Relaxed structures: GaN

In GaN, every Ga atom was replaced by B, Sc, Ti or In. Each began in the structure of GaN, and the atoms and the lattice relaxed within its symmetry.

BN (Fm-3m), unstable to distortion according to a learned potential, relaxed in r2SCAN (VASP):
{"group": "Fm-3m", "cell": {"a": 3.493}, "sites": [["B", "4b", 0, 0, 0.5], ["N", "4a", 0, 0, 0]]}

BN (Fm-3m), unstable to distortion according to a learned potential, relaxed in LDA (GPAW):
{"group": "Fm-3m", "cell": {"a": 3.459}, "sites": [["B", "4b", 0, 0, 0.5], ["N", "4a", 0, 0, 0]]}

BN (Fm-3m), unstable to distortion according to a learned potential, relaxed in WC (SIESTA):
{"group": "Fm-3m", "cell": {"a": 3.5}, "sites": [["B", "4b", 0, 0, 0.5], ["N", "4a", 0, 0, 0]]}

TiN (Fm-3m), held on the lattice of GaN, relaxed in r2SCAN (VASP):
{"group": "Fm-3m", "cell": {"a": 4.225}, "sites": [["N", "4a", 0, 0, 0], ["Ti", "4b", 0, 0, 0.5]]}

TiN (Fm-3m), held on the lattice of GaN, relaxed in PBEsol (VASP):
{"group": "Fm-3m", "cell": {"a": 4.223}, "sites": [["N", "4a", 0, 0, 0], ["Ti", "4b", 0, 0, 0.5]]}

TiN (Fm-3m), held on the lattice of GaN, relaxed in LDA (GPAW):
{"group": "Fm-3m", "cell": {"a": 4.209}, "sites": [["N", "4a", 0, 0, 0], ["Ti", "4b", 0, 0, 0.5]]}

TiN (Fm-3m), held on the lattice of GaN, relaxed in WC (SIESTA):
{"group": "Fm-3m", "cell": {"a": 4.255}, "sites": [["N", "4a", 0, 0, 0], ["Ti", "4b", 0, 0, 0.5]]}
